Relaxed structures: LaLuO3

In LaLuO3, every O atom was replaced by S or Se. Each began in the structure of LaLuO3, and the atoms and the lattice relaxed within its symmetry.

LaLuO3 (Pnma), relaxed in BLYP (VASP):
{"group": "Pnma", "cell": {"a": 6.111, "b": 8.549, "c": 5.907}, "sites": [["La", "4c", 0.0484, 0.25, 0.4854], ["Lu", "4a", 0, 0, 0], ["O", "4c", 0.0548, 0.75, 0.124], ["O", "8d", 0.1954, 0.5659, 0.6936]]}

LaLuO3 (Pnma), relaxed in SG4 (VASP):
{"group": "Pnma", "cell": {"a": 5.981, "b": 8.338, "c": 5.786}, "sites": [["La", "4c", 0.0502, 0.25, 0.4841], ["Lu", "4a", 0, 0, 0], ["O", "4c", 0.0532, 0.75, 0.124], ["O", "8d", 0.1965, 0.5662, 0.6949]]}

LaLuO3 (Pnma), relaxed in HSEsol (our DFT code):
{"group": "Pnma", "cell": {"a": 5.965, "b": 8.313, "c": 5.769}, "sites": [["La", "4c", 0.0505, 0.25, 0.4842], ["Lu", "4a", 0, 0, 0], ["O", "4c", 0.0527, 0.75, 0.1226], ["O", "8d", 0.197, 0.5655, 0.6955]]}

LaLuS3 (Pnma), relaxed in r2SCAN+D3(BJ)-ATM (our DFT code):
{"group": "Pnma", "cell": {"a": 7.326, "b": 9.833, "c": 6.681}, "sites": [["La", "4c", 0.0927, 0.25, 0.4659], ["Lu", "4a", 0, 0, 0], ["S", "4c", 0.0449, 0.75, 0.133], ["S", "8d", 0.188, 0.5653, 0.6789]]}

LaLuSe3 (Pnma), relaxed in BLYP (VASP):
{"group": "Pnma", "cell": {"a": 7.775, "b": 10.589, "c": 7.174}, "sites": [["La", "4c", 0.0943, 0.25, 0.4628], ["Lu", "4a", 0, 0, 0], ["Se", "4c", 0.0481, 0.75, 0.14], ["Se", "8d", 0.1885, 0.5696, 0.682]]}

LaLuSe3 (Pnma), relaxed in SG4 (VASP):
{"group": "Pnma", "cell": {"a": 7.65, "b": 10.141, "c": 6.775}, "sites": [["La", "4c", 0.1083, 0.25, 0.4548], ["Lu", "4a", 0, 0, 0], ["Se", "4c", 0.0429, 0.75, 0.1417], ["Se", "8d", 0.1819, 0.5661, 0.6657]]}

LaLuSe3 (Pnma), relaxed in r2SCAN+D3(BJ)-ATM (our DFT code):
{"group": "Pnma", "cell": {"a": 7.662, "b": 10.246, "c": 6.913}, "sites": [["La", "4c", 0.1014, 0.25, 0.46], ["Lu", "4a", 0, 0, 0], ["Se", "4c", 0.0435, 0.75, 0.1385], ["Se", "8d", 0.1848, 0.566, 0.673]]}

LaLuSe3 (Pnma), relaxed in HSEsol (our DFT code):
{"group": "Pnma", "cell": {"a": 7.632, "b": 10.183, "c": 6.868}, "sites": [["La", "4c", 0.1027, 0.25, 0.4592], ["Lu", "4a", 0, 0, 0], ["Se", "4c", 0.0445, 0.75, 0.1401], ["Se", "8d", 0.1843, 0.5667, 0.6721]]}
